Hf2TaSe4Te2 (C2/m)

The starting structure is that of HfSe2 (P-3m1), with 1/3 of the Se replaced by Te and 1/3 of the Hf replaced by Ta in one ordered arrangement.

Structure relaxed by r2SCAN+D3(BJ) in our DFT code. Also run on that structure: the hybrid HSE06+D3(BJ) (our DFT code) and LDA (VASP). Relaxed separately: rVV10 (our DFT code).

Computing times, on virtual CPUs of a shared AMD EPYC server
Method | k-points | One run
r2SCAN+D3(BJ) (our DFT code) | 8×8×4 | 77 s on 2 CPUs
r2SCAN+D3(BJ) (GPAW) | 8×8×4 | not given
rVV10 (our DFT code) | 8×8×4 | 92 s on 1 CPU
LDA (VASP) | 8×8×4 | not given
SCAN+rVV10 (VASP) | 8×8×4 | not given
r2SCAN (our DFT code) | 8×8×4 | 98 s on 1 CPU
HSE06+D3(BJ) (our DFT code) | 8×8×4 | 86 s on 12 CPUs
One run is the wall time to compute the 9-atom cell from scratch, at fixed geometry with those k-points, plus any analysis of its bands, orbitals and charges, which differs between methods.

HSE06+D3(BJ) tends to make a metal's bands too wide and its moments too large, so a GGA is often nearer to measurement. The density of states is a broadened average over interpolated bands, and can be 20% or more from the value at the Fermi level itself.

The crystal is monoclinic (C2/m). Its primitive cell in JSON:
{"lattice_angstrom": [[0.0, -3.7274, 0.0], [-7.1906, 1.8637, 0.1842], [2.979, 0.0, -8.9092]], "species": ["Se", "Se", "Se", "Se", "Te", "Te", "Hf", "Hf", "Ta"], "fractional": [[0.473, 0.9459, 0.6782], [0.8623, 0.7246, 0.9829], [0.1377, 0.2754, 0.0171], [0.527, 0.0541, 0.3218], [0.7942, 0.5883, 0.3665], [0.2058, 0.4117, 0.6335], [0.3354, 0.6707, 0.1634], [0.6646, 0.3293, 0.8366], [0.0, 0.0, 0.5]]}

Property | Method and value
Formation energy (eV/atom) | r2SCAN+D3(BJ) gives −1.109, rVV10 gives −0.883
Volume per atom (Å³) | r2SCAN+D3(BJ) gives 26.30, rVV10 gives 26.95
Bulk modulus (GPa) | rVV10 gives 31
Density of states at E_F (states/eV per atom) | r2SCAN+D3(BJ) gives 0.33, HSE06+D3(BJ) gives 0.25, rVV10 gives 0.40, LDA gives 0.40
Shear modulus (GPa) | rVV10 gives 20
Highest phonon at Γ (cm⁻¹) | rVV10 gives 209

It has no band gap in r2SCAN+D3(BJ), and the states at the Fermi level are mainly Ta d and Hf d. It has none in HSE06+D3(BJ) either.

At 0 K, rVV10 finds no imaginary vibration at the zone centre.